Sc5Hf3C8 (R-3m)

This crystal was derived from Sc5Hf3N8 (R-3m) by replacing N by C.

r2SCAN: meta-GGA DFT (our DFT code), gave the structure
HSE06: hybrid DFT (our DFT code), relaxed for itself
PBEsol: plane-wave DFT (our DFT code), relaxed for itself
SevenNet-l3i5: machine-learned potential, relaxed for itself

Computing times, on virtual CPUs of a shared Intel Xeon server
Method | k-points | One run
r2SCAN (our DFT code) | 7×7×7 | 3.9 min on 1 CPU
r2SCAN (VASP) | 7×7×7 | not given
PBEsol (our DFT code) | 7×7×7 | 3 min on 1 CPU
r2SCAN+rVV10 (our DFT code) | 7×7×7 | 3.2 min on 2 CPUs
HSE06 (our DFT code) | 7×7×7 | 97 s on 16 CPUs
SevenNet-l3i5 | n/a | 1.4 s on 1 CPU
One run is the wall time to compute the 16-atom cell from scratch, at fixed geometry with those k-points, plus any analysis of its bands, orbitals and charges, which differs between methods.

The formation energy's elemental references include diamond-cubic C. HSE06 tends to make a metal's bands too wide and its moments too large, so a GGA is often nearer to measurement. The density of states is a broadened average over interpolated bands, and can be 20% or more from the value at the Fermi level itself.

The crystal is trigonal (R-3m). Its primitive cell in POSCAR format:
Sc5Hf3C8
1.0
3.2955 1.9027 5.3862
-3.2955 1.9027 5.3862
0 -3.8054 5.3862
C Sc Hf
8 5 3
Direct
0.2529 0.2529 0.2529
0.7471 0.7471 0.7471
0.75 0.2572 0.75
0.25 0.7428 0.25
0.75 0.75 0.2572
0.25 0.25 0.7428
0.2572 0.75 0.75
0.7428 0.25 0.25
0 0 0
0.5 0.5 0.5
0 0 0.5
0.5 0 0
0 0.5 0
0.5 0.5 0
0 0.5 0.5
0.5 0 0.5

Property | Method and value
Formation energy (eV/atom) | r2SCAN gives −0.675, HSE06 gives −0.522, PBEsol gives −0.543, SevenNet-l3i5 gives −0.575
Volume per atom (Å³) | r2SCAN gives 12.67, HSE06 gives 12.63, PBEsol gives 12.33, SevenNet-l3i5 gives 12.72
Bulk modulus (GPa) | SevenNet-l3i5 gives 175
Density of states within 0.4 eV of E_F (states/eV per atom) | r2SCAN gives 0.52, HSE06 gives 0.45, PBEsol gives 0.52
Highest phonon at Γ (cm⁻¹) | PBEsol gives 613, SevenNet-l3i5 gives 684

It has no band gap in r2SCAN, and the states at the Fermi level are mainly C p and Sc d. It has none in HSE06 either.

At 0 K, PBEsol finds no imaginary vibration at the zone centre.